Relaxed structures: Si2GeC

One point defect at a time was put into Si2GeC: Si-on-Ge antisite; C-on-Si antisite. The perfect cell has 32 atoms. Its lattice was held, and the atoms relaxed.

Si2GeC (P-4m2), relaxed in PBEsol (GPAW):
{"group": "P-4m2", "cell": {"a": 3.424, "c": 5.121}, "sites": [["C", "1c", 0.5, 0.5, 0.5], ["Ge", "1a", 0, 0, 0], ["Si", "2g", 0, 0.5, 0.3063]]}

A neutral Si-on-Ge antisite in Si2GeC (P-4m2), 32-atom cell, relaxed in PBEsol (GPAW):
{"group": "I-42m", "cell": {"a": 9.685, "c": 10.242}, "sites": [["C", "16j", 0.0001, 0.2496, 0.2493], ["Ge", "2b", 0, 0, 0.5], ["Ge", "4c", 0, 0.5, 0], ["Ge", "8i", 0.2498, 0.2498, 0.9996], ["Si", "2a", 0, 0, 0], ["Si", "8i", 0.1228, 0.1228, 0.8493], ["Si", "8i", 0.1249, 0.1249, 0.3468], ["Si", "16j", 0.1249, 0.3745, 0.6535]]}

A neutral C-on-Si antisite in Si2GeC (P-4m2), 32-atom cell, relaxed in PBEsol (GPAW):
{"group": "Fmm2", "cell": {"a": 13.696, "b": 13.696, "c": 10.242}, "sites": [["C", "4a", 0, 0, 0.2256], ["C", "8d", 0.1015, 0, 0.1409], ["C", "8d", 0.1278, 0, 0.6232], ["C", "16e", 0.1238, 0.2481, 0.6229], ["Ge", "8c", 0, 0.1117, 0.3568], ["Ge", "8c", 0, 0.1278, 0.873], ["Ge", "16e", 0.2468, 0.1232, 0.878], ["Si", "4a", 0, 0, 0.7217], ["Si", "8b", 0.25, 0.25, 0.2212], ["Si", "8c", 0, 0.2475, 0.2211], ["Si", "8d", 0.2425, 0, 0.2205], ["Si", "16e", 0.1199, 0.1231, 0.0355], ["Si", "16e", 0.1228, 0.1226, 0.5234]]}
